Relaxed structures: CrIr2Rh

One point defect at a time was put into CrIr2Rh: Cr-on-Rh antisite; Cr-on-Ir antisite (site 1 of 2). The perfect cell has 32 atoms. Its lattice was held, and the atoms relaxed.

CrIr2Rh (I-4m2), spin-polarized, relaxed in PBEsol:
{"group": "I-4m2", "cell": {"a": 3.757, "c": 7.541}, "sites": [["Cr", "2a", 0, 0, 0], ["Ir", "2b", 0, 0, 0.5], ["Ir", "2d", 0, 0.5, 0.75], ["Rh", "2c", 0, 0.5, 0.25]]}

A neutral Cr-on-Rh antisite in CrIr2Rh (I-4m2), 32-atom cell, spin-polarized, relaxed in PBEsol (doubtful):
{"group": "P-4m2", "cell": {"a": 7.514, "c": 7.541}, "sites": [["Cr", "1a", 0, 0, 0], ["Cr", "4j", 0, 0.2514, 0.2509], ["Cr", "4k", 0.2492, 0.5, 0.7495], ["Ir", "1c", 0.5, 0.5, 0.5], ["Ir", "1d", 0, 0, 0.5], ["Ir", "2g", 0, 0.5, 0.4982], ["Ir", "4h", 0.2476, 0.2476, 0], ["Ir", "4j", 0, 0.2433, 0.7522], ["Ir", "4k", 0.2511, 0.5, 0.2495], ["Rh", "1b", 0.5, 0.5, 0], ["Rh", "2g", 0, 0.5, 0.9989], ["Rh", "4i", 0.2501, 0.2501, 0.5]]}

A neutral Cr-on-Rh antisite in CrIr2Rh (I-4m2), 32-atom cell, spin-polarized, relaxed in r2SCAN (doubtful):
{"group": "P-4m2", "cell": {"a": 7.588, "c": 7.597}, "sites": [["Cr", "1a", 0, 0, 0], ["Cr", "4j", 0, 0.2543, 0.2536], ["Cr", "4k", 0.2481, 0.5, 0.7498], ["Ir", "1c", 0.5, 0.5, 0.5], ["Ir", "1d", 0, 0, 0.5], ["Ir", "2g", 0, 0.5, 0.4965], ["Ir", "4h", 0.2482, 0.2482, 0], ["Ir", "4j", 0, 0.2427, 0.7515], ["Ir", "4k", 0.2513, 0.5, 0.2489], ["Rh", "1b", 0.5, 0.5, 0], ["Rh", "2g", 0, 0.5, 0.9973], ["Rh", "4i", 0.2503, 0.2503, 0.5]]}

A neutral Cr-on-Ir antisite (site 1 of 2) in CrIr2Rh (I-4m2), 32-atom cell, spin-polarized, relaxed in PBEsol (doubtful):
{"group": "P-4m2", "cell": {"a": 7.514, "c": 7.541}, "sites": [["Cr", "1a", 0, 0, 0], ["Cr", "1b", 0.5, 0.5, 0], ["Cr", "1d", 0, 0, 0.5], ["Cr", "2g", 0, 0.5, 0.9998], ["Cr", "4i", 0.2494, 0.2494, 0.5], ["Ir", "1c", 0.5, 0.5, 0.5], ["Ir", "2g", 0, 0.5, 0.5001], ["Ir", "4h", 0.249, 0.249, 0], ["Ir", "4j", 0, 0.2478, 0.2547], ["Ir", "4k", 0.2498, 0.5, 0.7507], ["Rh", "4j", 0, 0.2483, 0.7474], ["Rh", "4k", 0.2499, 0.5, 0.2499]]}

A neutral Cr-on-Ir antisite (site 1 of 2) in CrIr2Rh (I-4m2), 32-atom cell, spin-polarized, relaxed in r2SCAN (doubtful):
{"group": "P-4m2", "cell": {"a": 7.588, "c": 7.597}, "sites": [["Cr", "1a", 0, 0, 0], ["Cr", "1b", 0.5, 0.5, 0], ["Cr", "1d", 0, 0, 0.5], ["Cr", "2g", 0, 0.5, 0.0004], ["Cr", "4i", 0.2547, 0.2547, 0.5], ["Ir", "1c", 0.5, 0.5, 0.5], ["Ir", "2g", 0, 0.5, 0.5003], ["Ir", "4h", 0.2484, 0.2484, 0], ["Ir", "4j", 0, 0.25, 0.2543], ["Ir", "4k", 0.2496, 0.5, 0.7508], ["Rh", "4j", 0, 0.2499, 0.7477], ["Rh", "4k", 0.2502, 0.5, 0.25]]}
